Relaxed structures: LiC2O2

In LiC2O2, one C atom in 20 (site 2 of 2) was replaced by Si or P. All runs used one cell of 50 atoms, in which the atoms and the lattice relaxed.

LiC2O2 (C2/m), relaxed in HSE06:
{"group": "C2/m", "cell": {"a": 7.317, "b": 9.504, "c": 3.35, "beta": 104.51}, "sites": [["C", "4h", 0, 0.3915, 0.5], ["C", "4i", 0.1399, 0.5, 0.6648], ["Li", "4g", 0, 0.1462, 0], ["O", "4h", 0, 0.26, 0.5], ["O", "4i", 0.192, 0, 0.1371]]}

LiC2O2 (C2/m), relaxed in r2SCAN:
{"group": "C2/m", "cell": {"a": 7.125, "b": 9.53, "c": 3.295, "beta": 101.19}, "sites": [["C", "4h", 0, 0.3914, 0.5], ["C", "4i", 0.1396, 0.5, 0.6661], ["Li", "4g", 0, 0.146, 0], ["O", "4h", 0, 0.2597, 0.5], ["O", "4i", 0.1926, 0, 0.134]]}

LiC2O2 (C2/m), relaxed in r2SCAN+D4:
{"group": "C2/m", "cell": {"a": 7.059, "b": 9.537, "c": 3.273, "beta": 100.09}, "sites": [["C", "4h", 0, 0.3913, 0.5], ["C", "4i", 0.1398, 0.5, 0.6651], ["Li", "4g", 0, 0.1453, 0], ["O", "4h", 0, 0.2598, 0.5], ["O", "4i", 0.1923, 0, 0.1362]]}

LiC2O2 (C2/m), relaxed in PBE0:
{"group": "C2/m", "cell": {"a": 7.311, "b": 9.506, "c": 3.346, "beta": 104.41}, "sites": [["C", "4h", 0, 0.3916, 0.5], ["C", "4i", 0.1399, 0.5, 0.6646], ["Li", "4g", 0, 0.1462, 0], ["O", "4h", 0, 0.2602, 0.5], ["O", "4i", 0.192, 0, 0.1373]]}

Si substituting for C (site 2 of 2) in LiC2O2 (C2/m), 1 in 20, relaxed in HSE06:
50
Lattice="-2.2265 -4.78 -6.4759 -2.2265 4.78 -6.4759 8.1237 0 -3.2705" pbc="T T T"
C 0.497 0 -14.075
O 1.617 0 -13.521
Li 2.745 -1.471 -13.09
Li 2.745 1.471 -13.09
O 4.749 0 -13.041
O -3.534 0 -12.452
O 2.552 -2.5 -11.479
O 2.552 2.5 -11.479
Si -2.469 0 -11.324
C -0.997 -1.113 -11.117
C -0.997 1.113 -11.117
C -0.138 0 -10.807
O 1.061 0 -10.345
Li 5.711 -3.431 -9.785
Li 2.184 -1.386 -9.794
Li 2.184 1.386 -9.794
Li 5.711 3.431 -9.785
O 3.596 0 -9.342
C -2.524 0 -8.761
C 4.652 0 -8.69
C 5.541 -1.028 -8.152
C 5.541 1.028 -8.152
C 1.81 -3.747 -8.075
O 1.825 -2.497 -8.084
O -1.864 -2.279 -8.076
O 5.529 -2.277 -8.145
C -1.826 -1.042 -8.076
C -1.826 1.042 -8.076
O -1.864 2.279 -8.076
O 5.529 2.277 -8.145
O 1.825 2.497 -8.084
C 1.81 3.747 -8.075
C 6.442 0 -7.627
C -0.97 0 -7.433
O 0.085 0 -6.814
Li 1.533 -1.458 -6.397
Li 1.533 1.458 -6.397
O 2.763 0 -6.146
C 3.82 0 -5.493
C 4.714 -1.032 -4.966
C 4.714 1.032 -4.966
O 1.513 -2.426 -4.683
O 1.513 2.426 -4.683
C 5.571 0 -4.406
O 6.622 0 -3.753
O -0.601 0 -3.741
Li 0.784 -1.368 -3.231
Li 0.784 1.368 -3.231
O 2.028 0 -2.677
C 3.117 0 -2.082

Si substituting for C (site 2 of 2) in LiC2O2 (C2/m), 1 in 20, relaxed in PBEsol:
50
Lattice="-2.3178 -4.8037 -6.4828 -2.3178 4.8037 -6.4828 7.9176 0 -3.0889" pbc="T T T"
C 0.205 0 -13.973
O 1.323 0 -13.398
Li 2.488 -1.443 -12.935
Li 2.488 1.443 -12.935
O 4.339 0 -12.83
O -3.737 0 -12.448
O 2.291 -2.509 -11.356
O 2.291 2.509 -11.356
Si -2.653 0 -11.323
C -1.184 -1.123 -11.087
C -1.184 1.123 -11.087
C -0.325 0 -10.765
O 0.868 0 -10.282
Li 1.967 -1.405 -9.689
Li 1.967 1.405 -9.689
Li 5.401 -3.443 -9.603
Li 5.401 3.443 -9.603
O 3.344 0 -9.219
C -2.702 0 -8.745
C 4.395 0 -8.541
O -2.015 -2.294 -8.072
C -1.984 -1.048 -8.064
C -1.984 1.048 -8.064
O -2.015 2.294 -8.072
C 1.613 -3.765 -7.995
O 1.628 -2.506 -8.011
O 5.278 -2.292 -7.985
C 5.282 -1.036 -7.985
C 5.282 1.036 -7.985
O 5.278 2.292 -7.985
O 1.628 2.506 -8.011
C 1.613 3.765 -7.995
C -1.125 0 -7.416
C 6.177 0 -7.44
O -0.056 0 -6.794
Li 1.369 -1.458 -6.348
Li 1.369 1.458 -6.348
O 2.594 0 -6.072
C 3.644 0 -5.391
C 4.533 -1.039 -4.837
C 4.533 1.039 -4.837
O 1.426 -2.435 -4.641
O 1.426 2.435 -4.641
C 5.378 0 -4.253
O -0.655 0 -3.725
O 6.426 0 -3.578
Li 0.699 -1.375 -3.196
Li 0.699 1.375 -3.196
O 1.929 0 -2.635
C 3.017 0 -2.016

Si substituting for C (site 2 of 2) in LiC2O2 (C2/m), 1 in 20, relaxed in r2SCAN:
50
Lattice="-2.3249 -4.7899 -6.4829 -2.3249 4.7899 -6.4829 7.8784 0 -3.0662" pbc="T T T"
C 0.167 0 -13.963
O 1.281 0 -13.388
Li 2.449 -1.432 -12.912
Li 2.449 1.432 -12.912
O 4.294 0 -12.809
O -3.754 0 -12.433
O 2.259 -2.502 -11.336
Si -2.671 0 -11.319
O 2.259 2.502 -11.336
C -1.208 -1.119 -11.091
C -1.208 1.119 -11.091
C -0.353 0 -10.766
O 0.834 0 -10.27
Li 1.934 -1.397 -9.673
Li 1.934 1.397 -9.673
Li 5.355 -3.436 -9.582
Li 5.355 3.436 -9.582
O 3.309 0 -9.194
C -2.715 0 -8.738
C 4.353 0 -8.512
O -2.028 -2.288 -8.073
C -1.996 -1.046 -8.066
C -1.996 1.046 -8.066
O -2.028 2.288 -8.073
C 1.585 -3.754 -7.983
O 1.601 -2.498 -8.002
O 5.237 -2.286 -7.963
C 5.238 -1.033 -7.959
C 5.238 1.033 -7.959
O 5.237 2.286 -7.963
O 1.601 2.498 -8.002
C 1.585 3.754 -7.983
C -1.136 0 -7.423
C 6.13 0 -7.416
O -0.073 0 -6.8
Li 1.348 -1.45 -6.342
Li 1.348 1.45 -6.342
O 2.573 0 -6.054
C 3.614 0 -5.366
C 4.503 -1.036 -4.815
C 4.503 1.036 -4.815
O 1.41 -2.426 -4.641
O 1.41 2.426 -4.641
C 5.345 0 -4.237
O -0.667 0 -3.724
O 6.392 0 -3.565
Li 0.691 -1.367 -3.195
Li 0.691 1.367 -3.195
O 1.917 0 -2.625
C 2.998 0 -2.002

Si substituting for C (site 2 of 2) in LiC2O2 (C2/m), 1 in 20, relaxed in PBE0:
50
Lattice="-2.2269 -4.7807 -6.4734 -2.2269 4.7807 -6.4734 8.1226 0 -3.2683" pbc="T T T"
C 0.499 0 -14.073
O 1.619 0 -13.517
Li 2.747 -1.47 -13.085
Li 2.747 1.47 -13.085
O 4.749 0 -13.032
O -3.537 0 -12.443
O 2.55 -2.502 -11.475
O 2.55 2.502 -11.475
Si -2.47 0 -11.319
C -0.999 -1.112 -11.112
C -0.999 1.112 -11.112
C -0.14 0 -10.804
O 1.059 0 -10.344
Li 5.707 -3.431 -9.779
Li 2.182 -1.386 -9.792
Li 2.182 1.386 -9.792
Li 5.707 3.431 -9.779
O 3.596 0 -9.341
C -2.526 0 -8.753
C 4.65 0 -8.686
C 1.813 -3.749 -8.075
O 1.826 -2.498 -8.082
O -1.865 -2.279 -8.07
O 5.526 -2.276 -8.14
C -1.828 -1.042 -8.07
C 5.538 -1.028 -8.146
C -1.828 1.042 -8.07
C 5.538 1.028 -8.146
O -1.865 2.279 -8.07
O 5.526 2.276 -8.14
O 1.826 2.498 -8.082
C 1.813 3.749 -8.075
C 6.439 0 -7.622
C -0.971 0 -7.428
O 0.085 0 -6.812
Li 1.533 -1.459 -6.394
Li 1.533 1.459 -6.394
O 2.761 0 -6.143
C 3.818 0 -5.49
C 4.713 -1.031 -4.964
C 4.713 1.031 -4.964
O 1.511 -2.428 -4.682
O 1.511 2.428 -4.682
C 5.568 0 -4.405
O 6.619 0 -3.752
O -0.602 0 -3.738
Li 0.785 -1.367 -3.228
Li 0.785 1.367 -3.228
O 2.029 0 -2.675
C 3.12 0 -2.084

P substituting for C (site 2 of 2) in LiC2O2 (C2/m), 1 in 20, spin-polarized, relaxed in HSE06:
50
Lattice="-2.0359 -4.7574 -6.3541 -2.0359 4.7574 -6.3541 8.5039 0 -3.5837" pbc="T T T"
C 1.19 0 -14.123
O 2.287 0 -13.54
Li 3.561 -1.38 -13.034
Li 3.561 1.38 -13.034
O 4.846 0 -12.529
P -1.605 0 -12.178
O -3.116 0 -12.123
O 3.019 -2.475 -11.449
O 3.019 2.475 -11.449
C -0.531 -1.1 -11.227
C -0.531 1.1 -11.227
C 0.288 0 -10.762
O 1.385 0 -10.137
Li 6.232 -3.361 -9.913
Li 6.232 3.361 -9.913
Li 2.673 -1.373 -9.786
Li 2.673 1.373 -9.786
O 4.041 0 -9.359
C 5.135 0 -8.769
C -2.541 0 -8.407
O 6.036 -2.277 -8.274
C 6.048 -1.029 -8.278
C 6.048 1.029 -8.278
O 6.036 2.277 -8.274
C 2.291 -3.726 -8.213
O 2.26 -2.479 -8.157
O 2.26 2.479 -8.157
C 2.291 3.726 -8.213
O -1.62 -2.283 -7.927
C -1.612 -1.032 -7.946
C -1.612 1.032 -7.946
O -1.62 2.283 -7.927
C 6.972 0 -7.799
C -0.683 0 -7.489
O 0.423 0 -6.92
Li 1.769 -1.385 -6.548
Li 1.769 1.385 -6.548
O 3.037 0 -6.193
C 4.128 0 -5.601
C 5.036 -1.033 -5.105
C 5.036 1.033 -5.105
O 1.584 -2.421 -4.742
O 1.584 2.421 -4.742
C 5.933 0 -4.61
O 7.017 0 -4.005
O -0.424 0 -3.648
Li 0.928 -1.376 -3.184
Li 0.928 1.376 -3.184
O 2.253 0 -2.813
C 3.391 0 -2.309

P substituting for C (site 2 of 2) in LiC2O2 (C2/m), 1 in 20, spin-polarized, relaxed in PBEsol:
50
Lattice="-2.1612 -4.7839 -6.3993 -2.1612 4.7839 -6.3993 8.2215 0 -3.3519" pbc="T T T"
C 0.8 0 -14.072
O 1.889 0 -13.455
Li 3.149 -1.386 -12.927
Li 3.149 1.386 -12.927
O 4.416 0 -12.405
O -3.403 0 -12.177
P -1.875 0 -12.233
O 2.646 -2.486 -11.351
O 2.646 2.486 -11.351
C -0.815 -1.107 -11.238
C -0.815 1.107 -11.238
C -0.017 0 -10.736
O 1.064 0 -10.065
Li 5.818 -3.378 -9.727
Li 2.352 -1.38 -9.707
Li 2.352 1.38 -9.707
Li 5.818 3.378 -9.727
O 3.707 0 -9.27
C 4.789 0 -8.639
C -2.699 0 -8.472
C 2.031 -3.745 -8.142
O 2 -2.49 -8.086
O 5.679 -2.292 -8.105
C 5.689 -1.035 -8.109
C 5.689 1.035 -8.109
O 5.679 2.292 -8.105
O 2 2.49 -8.086
C 2.031 3.745 -8.142
O -1.793 -2.298 -7.951
C -1.783 -1.039 -7.971
C -1.783 1.039 -7.971
O -1.793 2.298 -7.951
C 6.599 0 -7.59
C -0.868 0 -7.473
O 0.222 0 -6.857
Li 1.551 -1.399 -6.479
Li 1.551 1.399 -6.479
O 2.815 0 -6.129
C 3.892 0 -5.495
C 4.788 -1.041 -4.962
C 4.788 1.041 -4.962
O 1.424 -2.432 -4.704
O 1.424 2.432 -4.704
C 5.672 0 -4.432
O 6.747 0 -3.794
O -0.528 0 -3.624
Li 0.812 -1.384 -3.148
Li 0.812 1.384 -3.148
O 2.127 0 -2.761
C 3.255 0 -2.216

P substituting for C (site 2 of 2) in LiC2O2 (C2/m), 1 in 20, spin-polarized, relaxed in r2SCAN:
50
Lattice="-2.1738 -4.7692 -6.4142 -2.1738 4.7692 -6.4142 8.1608 0 -3.323" pbc="T T T"
C 0.746 0 -14.095
O 1.819 0 -13.458
Li 3.083 -1.376 -12.93
Li 3.083 1.376 -12.93
O 4.354 0 -12.4
P -1.946 0 -12.2
O -3.463 0 -12.149
O 2.589 -2.477 -11.359
O 2.589 2.477 -11.359
C -0.869 -1.104 -11.235
C -0.869 1.104 -11.235
C -0.069 0 -10.739
O 1.012 0 -10.076
Li 5.734 -3.368 -9.709
Li 2.301 -1.374 -9.713
Li 2.301 1.374 -9.713
Li 5.734 3.368 -9.709
O 3.659 0 -9.274
C 4.73 0 -8.632
C -2.709 0 -8.489
C 1.999 -3.734 -8.16
C 1.999 3.734 -8.16
O 1.959 -2.482 -8.092
O 5.612 -2.285 -8.09
C 5.623 -1.032 -8.096
C 5.623 1.032 -8.096
O 5.612 2.285 -8.09
O 1.959 2.482 -8.092
O -1.811 -2.293 -7.959
C -1.799 -1.036 -7.982
C -1.799 1.036 -7.982
O -1.811 2.293 -7.959
C 6.527 0 -7.572
C -0.889 0 -7.481
O 0.191 0 -6.854
Li 1.52 -1.397 -6.479
Li 1.52 1.397 -6.479
O 2.784 0 -6.134
C 3.853 0 -5.496
C 4.745 -1.038 -4.961
C 4.745 1.038 -4.961
O 1.396 -2.422 -4.698
O 1.396 2.422 -4.698
C 5.625 0 -4.433
O 6.689 0 -3.783
O -0.55 0 -3.624
Li 0.796 -1.375 -3.146
Li 0.796 1.375 -3.146
O 2.119 0 -2.767
C 3.249 0 -2.232

P substituting for C (site 2 of 2) in LiC2O2 (C2/m), 1 in 20, spin-polarized, relaxed in r2SCAN+D4:
50
Lattice="-2.2183 -4.7694 -6.4218 -2.2183 4.7694 -6.4218 8.0331 0 -3.2269" pbc="T T T"
C 0.59 0 -14.052
O 1.655 0 -13.404
Li 2.916 -1.367 -12.868
Li 2.916 1.367 -12.868
O 4.177 0 -12.323
P -2.062 0 -12.178
O -3.577 0 -12.124
O 2.441 -2.477 -11.304
O 2.441 2.477 -11.304
C -0.985 -1.104 -11.215
C -0.985 1.104 -11.215
C -0.189 0 -10.712
O 0.888 0 -10.041
Li 2.172 -1.366 -9.669
Li 2.172 1.366 -9.669
Li 5.563 -3.373 -9.621
Li 5.563 3.373 -9.621
O 3.52 0 -9.215
C 4.584 0 -8.562
C -2.763 0 -8.499
C 1.891 -3.732 -8.12
O 1.852 -2.481 -8.053
O 1.852 2.481 -8.053
C 1.891 3.732 -8.12
O -1.873 -2.293 -7.959
O 5.461 -2.285 -8.012
C -1.859 -1.037 -7.982
C 5.472 -1.033 -8.018
C -1.859 1.037 -7.982
C 5.472 1.033 -8.018
O -1.873 2.293 -7.959
O 5.461 2.285 -8.012
C -0.956 0 -7.47
C 6.37 0 -7.485
O 0.114 0 -6.825
Li 1.43 -1.396 -6.441
Li 1.43 1.396 -6.441
O 2.688 0 -6.088
C 3.751 0 -5.441
C 4.64 -1.039 -4.899
C 4.64 1.039 -4.899
O 1.327 -2.423 -4.675
O 1.327 2.423 -4.675
C 5.518 0 -4.367
O 6.579 0 -3.714
O -0.586 0 -3.621
Li 0.748 -1.369 -3.133
Li 0.748 1.369 -3.133
O 2.065 0 -2.737
C 3.189 0 -2.192

P substituting for C (site 2 of 2) in LiC2O2 (C2/m), 1 in 20, spin-polarized, relaxed in PBE0:
50
Lattice="-2.0387 -4.7576 -6.355 -2.0387 4.7576 -6.355 8.4932 0 -3.577" pbc="T T T"
C 1.18 0 -14.122
O 2.275 0 -13.537
Li 3.548 -1.38 -13.03
Li 3.548 1.38 -13.03
O 4.833 0 -12.524
P -1.613 0 -12.178
O -3.124 0 -12.125
O 3.007 -2.476 -11.445
O 3.007 2.476 -11.445
C -0.539 -1.1 -11.227
C -0.539 1.1 -11.227
C 0.278 0 -10.762
O 1.375 0 -10.135
Li 6.217 -3.361 -9.907
Li 6.217 3.361 -9.907
Li 2.663 -1.372 -9.783
Li 2.663 1.372 -9.783
O 4.032 0 -9.356
C 5.124 0 -8.765
C -2.544 0 -8.407
O 6.025 -2.277 -8.268
C 6.036 -1.029 -8.273
C 6.036 1.029 -8.273
O 6.025 2.277 -8.268
C 2.285 -3.727 -8.213
O 2.253 -2.48 -8.155
O 2.253 2.48 -8.155
C 2.285 3.727 -8.213
O -1.624 -2.283 -7.926
C -1.616 -1.032 -7.945
C -1.616 1.032 -7.945
O -1.624 2.283 -7.926
C 6.959 0 -7.792
C -0.688 0 -7.487
O 0.417 0 -6.917
Li 1.762 -1.386 -6.546
Li 1.762 1.386 -6.546
O 3.032 0 -6.194
C 4.12 0 -5.599
C 5.027 -1.033 -5.1
C 5.027 1.033 -5.1
O 1.577 -2.422 -4.741
O 1.577 2.422 -4.741
C 5.922 0 -4.604
O 7.005 0 -3.999
O -0.428 0 -3.644
Li 0.925 -1.376 -3.183
Li 0.925 1.376 -3.183
O 2.251 0 -2.812
C 3.389 0 -2.309
